Computed properties of NaLi6BiO6 (R-3m)

NaLi6BiO6 was derived from KLi6BiO6 (R-3m) by replacing K by Na.

How was it computed?
The geometry is from PBE (VASP, 520 eV cutoff) under symmetry constraints. Single-point runs followed with the hybrid PBE0@PBE (GPAW). Values from the machine-learned potential MACE-MPA-0 follow a separate relaxation.

Computing times, on virtual CPUs of a shared server
Method | k-points | One run
PBE (VASP) | 5×5×5 | not given
mBJ (VASP) | 5×5×5 | not given
PBE0@PBE (GPAW) | 3×3×3 | 1.9 min on 2 CPUs
MACE-MPA-0 | n/a | under 1 s on 1 CPU
One run is the wall time to compute the 14-atom cell from scratch, at fixed geometry with those k-points, plus any analysis of its bands, orbitals and charges, which differs between methods.

The PBE0@PBE k-mesh misses a band edge, which was reached by a step of 0.08 eV along the PBE bands. Spin-orbit coupling is left out of the properties listed below, though the crystal holds Bi.

Where are the atoms?
The crystal is trigonal (R-3m). Its primitive cell in POSCAR format:
NaLi6BiO6
1.0
2.4413 4.2285 2.4428
-4.8826 0 2.4428
2.4413 -4.2285 2.4428
Li O Na Bi
6 6 1 1
Direct
0.3453 0.6547 0
0 0.3453 0.6547
0.3453 0 0.6547
0 0.6547 0.3453
0.6547 0.3453 0
0.6547 0 0.3453
0.9082 0.2814 0.2814
0.2814 0.2814 0.9082
0.7186 0.0918 0.7186
0.0918 0.7186 0.7186
0.7186 0.7186 0.0918
0.2814 0.9082 0.2814
0.5 0.5 0.5
0 0 0

What does the calculation predict?
Method | Band gap (eV) | Formation energy (eV/atom) | Volume per atom (Å³) | Bulk modulus (GPa)
PBE | 1.40 | −1.687 | 10.81 | 82
PBE0@PBE | 3.53 | n/a | n/a | n/a
MACE-MPA-0 | n/a | −1.768 | 11.07 | 87

In PBE the gap is direct; the valence edge is mainly O p; the conduction edge is mainly O p and Bi s.

What is known of its stability?
At 0 K, PBE finds it unstable, with imaginary vibration at the zone centre (down to 93i cm⁻¹).